Relaxed structures: Nb2FePd

Films of Nb2FePd with (110) faces were cut to different thicknesses. Each has the bulk's composition, and bare surfaces. The in-plane lattice was held at the bulk's, and all atoms relaxed.

Nb2FePd (P4/mmm), relaxed in PBEsol:
{"group": "P4/mmm", "cell": {"a": 2.806, "c": 7.482}, "sites": [["Fe", "1c", 0.5, 0.5, 0], ["Nb", "2g", 0, 0, 0.2236], ["Pd", "1d", 0.5, 0.5, 0.5]]}

The (110) surface of Nb2FePd (P4/mmm), 4.0 Å film, relaxed in r2SCAN:
8
Lattice="7.5352 0 0 0 3.9947 0 0 0 14.9841" pbc="T T F"
Nb 1.554 1.997 6.51
Nb 5.981 1.997 6.51
Fe 0 0 6.637
Pd 3.768 0 6.638
Fe 0 1.997 8.347
Pd 3.768 1.997 8.346
Nb 1.554 0 8.474
Nb 5.981 0 8.474

The (110) surface of Nb2FePd (P4/mmm), 4.0 Å film, relaxed in PBEsol:
8
Lattice="7.4813 0 0 0 3.9682 0 0 0 14.9841" pbc="T T F"
Nb 1.566 1.984 6.53
Nb 5.915 1.984 6.53
Fe 0 0 6.626
Pd 3.741 0 6.639
Pd 3.741 1.984 8.345
Fe 0 1.984 8.358
Nb 1.566 0 8.454
Nb 5.915 0 8.454

The (110) surface of Nb2FePd (P4/mmm), 6.0 Å film, relaxed in r2SCAN:
12
Lattice="7.5352 0 0 0 3.9947 0 0 0 16.9681" pbc="T T F"
Pd 3.768 0 6.544
Nb 1.501 1.997 6.49
Nb 6.034 1.997 6.49
Fe 0 0 6.637
Nb 1.791 0 8.484
Nb 5.744 0 8.484
Fe 0 1.997 8.484
Pd 3.768 1.997 8.484
Fe 0 0 10.331
Pd 3.768 0 10.424
Nb 1.501 1.997 10.478
Nb 6.034 1.997 10.478

The (110) surface of Nb2FePd (P4/mmm), 6.0 Å film, relaxed in PBEsol:
12
Lattice="7.4813 0 0 0 3.9682 0 0 0 16.9681" pbc="T T F"
Nb 1.507 1.984 6.511
Nb 5.974 1.984 6.511
Fe 0 0 6.643
Pd 3.741 0 6.56
Nb 1.777 0 8.484
Nb 5.704 0 8.484
Fe 0 1.984 8.484
Pd 3.741 1.984 8.484
Fe 0 0 10.325
Pd 3.741 0 10.408
Nb 1.507 1.984 10.458
Nb 5.974 1.984 10.458

The (110) surface of Nb2FePd (P4/mmm), 7.9 Å film, relaxed in r2SCAN:
16
Lattice="7.5352 0 0 0 3.9947 0 0 0 18.9522" pbc="T T F"
Nb 1.48 1.997 6.485
Nb 6.056 1.997 6.485
Fe 0 0 6.619
Pd 3.768 0 6.554
Pd 3.768 1.997 8.405
Nb 1.746 0 8.503
Nb 5.789 0 8.503
Fe 0 1.997 8.458
Nb 1.746 1.997 10.449
Nb 5.789 1.997 10.449
Fe 0 0 10.494
Pd 3.768 0 10.547
Fe 0 1.997 12.334
Pd 3.768 1.997 12.398
Nb 1.48 0 12.467
Nb 6.056 0 12.467

The (110) surface of Nb2FePd (P4/mmm), 7.9 Å film, relaxed in PBEsol:
16
Lattice="7.4813 0 0 0 3.9682 0 0 0 18.9522" pbc="T T F"
Nb 1.487 1.984 6.51
Nb 5.994 1.984 6.51
Fe 0 0 6.627
Pd 3.741 0 6.577
Pd 3.741 1.984 8.42
Nb 1.732 0 8.508
Nb 5.75 0 8.508
Fe 0 1.984 8.474
Nb 1.732 1.984 10.444
Nb 5.75 1.984 10.444
Fe 0 0 10.479
Pd 3.741 0 10.532
Fe 0 1.984 12.325
Nb 1.487 0 12.442
Nb 5.994 0 12.442
Pd 3.741 1.984 12.375
